Crystal record: Mg3HfCo8 (P3m1)

The starting structure is a calculated one from the Alexandria database (agm005990218).

Method
Our DFT code relaxed the cell in PBEsol, with our DFT code's soft PAW datasets, plane waves to 420 eV, Gaussian smearing of 0.1 eV. That geometry also served for the hybrid HSE06 (our DFT code). A copy was also relaxed with the machine-learned potential MACE-MPA-0.

Computing times, on virtual CPUs of a shared AMD EPYC server
Method | k-points | One run
PBEsol (our DFT code) | 8×8×4 | 2.8 min on 1 CPU
r2SCAN (GPAW) | 8×8×4 | not given
MS-B86bl (VASP) | 8×8×4 | not given
HSE06 (our DFT code) | 8×8×4 | 3.9 min on 16 CPUs
MACE-MPA-0 | n/a | under 1 s on 1 CPU
PBEsol+DMFT (w2dynamics) | 8×8×4 | not given
One run is the wall time to compute the 12-atom cell from scratch, at fixed geometry with those k-points, plus any analysis of its bands, orbitals and charges, which differs between methods. DMFT's k-points and times are for primitive cells, which can have fewer atoms, and one run covers its bands and all the iterations of its loop.

HSE06 tends to make a metal's bands too wide and its moments too large, so a GGA is often nearer to measurement. Bulk Mg3HfCo8 was computed with parallel spins. At its relaxed geometry under PBEsol, the lower of two antiparallel starts ends within 15 meV per magnetic atom, so the true order is left open.

Structure
The crystal is trigonal (P3m1). Its primitive cell in fractional coordinates:
a, b, c = 4.754, 4.754, 7.788 Å; α, β, γ = 90°, 90°, 120°
Mg 0 0 0.0003
Mg 0 0 0.3671
Mg 0.3333 0.6667 0.4846
Co 0.6667 0.3333 0.4316
Co 0.6667 0.3333 0.9298
Co 0.4966 0.5034 0.1779
Co 0.4966 0.9932 0.1779
Co 0.0068 0.5034 0.1779
Co 0.8373 0.1627 0.6802
Co 0.8373 0.6745 0.6802
Co 0.3255 0.1627 0.6802
Hf 0.3333 0.6667 0.8599

Properties
Method | Formation energy (eV/atom) | Spin moment per atom (μB) | Volume per atom (Å³) | Bulk modulus (GPa)
PBEsol | −0.118 | 0.72 | 12.70 | n/a
HSE06 | n/a | 1.09 | n/a | n/a
MACE-MPA-0 | −0.128 | n/a | 13.34 | 137

It has no band gap in PBEsol, and the states at the Fermi level are mainly Co d. It has none in HSE06 either. Dynamical mean-field theory (PBEsol+DMFT in w2dynamics; U = 7.3 eV and J = 0.88 eV on Co d) describes the paramagnet at 600 K. Such results depend on U and J. The paramagnet is a Fermi liquid. It has a mass enhancement of 1.7 and no large unscreened d moment.

Stability
At 0 K, MACE-MPA-0 finds no imaginary vibration in a supercell of 48 atoms.